Relaxed structures: HfSSe

Shear strain was applied to HfSSe between [11-20] and [1-100]. The strain is the decrease of the right angle between them, in hundredths of a radian. Only the atoms relaxed in the strained cells.

HfSSe (P3m1), relaxed in PBE+D3(BJ) (GPAW):
{"group": "P3m1", "cell": {"a": 3.661, "c": 17.719}, "sites": [["Hf", "1b", "1/3", "2/3", 0.3361], ["Hf", "1b", "1/3", "2/3", 0.6696], ["Hf", "1b", "1/3", "2/3", 0.9901], ["S", "1a", 0, 0, 0.5887], ["S", "1a", 0, 0, 0.9107], ["S", "1c", "2/3", "1/3", 0.7504], ["Se", "1a", 0, 0, 0.2452], ["Se", "1c", "2/3", "1/3", 0.0823], ["Se", "1c", "2/3", "1/3", 0.427]]}

HfSSe (P3m1), +1.2% shear strain between [11-20] and [1-100], relaxed in PBE+D3(BJ) (GPAW):
9
Lattice="1.8495 3.1814 0 1.8114 -3.1595 0 0 0 -17.719" pbc="T T T"
Hf 1.824 -1.046 -17.543
S 3.653 0.022 -16.136
S 1.843 1.068 -13.296
Hf 1.825 -1.046 -11.864
S 3.656 0.022 -10.431
Se 1.844 1.068 -7.566
Hf 1.825 -1.046 -5.956
Se 3.655 0.022 -4.345
Se 1.84 1.068 -1.458

HfSSe (P3m1), +2.4% shear strain between [11-20] and [1-100], relaxed in PBE+D3(BJ) (GPAW):
9
Lattice="1.8685 3.1924 0 1.7924 -3.1485 0 0 0 -17.719" pbc="T T T"
Hf 1.818 -1.035 -17.543
S 3.645 0.044 -16.137
S 1.855 1.078 -13.296
Hf 1.819 -1.035 -11.865
S 3.651 0.044 -10.431
Se 1.858 1.078 -7.566
Hf 1.819 -1.035 -5.956
Se 3.65 0.044 -4.344
Se 1.85 1.079 -1.458

HfSSe (P3m1), +3.6% shear strain between [11-20] and [1-100], relaxed in PBE+D3(BJ) (GPAW):
9
Lattice="1.8875 3.2034 0 1.7734 -3.1375 0 0 0 -17.719" pbc="T T T"
Hf 1.811 -1.024 -17.543
S 3.637 0.067 -16.137
S 1.868 1.089 -13.297
Hf 1.813 -1.024 -11.865
S 3.647 0.066 -10.431
Se 1.872 1.089 -7.566
Hf 1.814 -1.024 -5.955
Se 3.644 0.066 -4.343
Se 1.861 1.09 -1.459
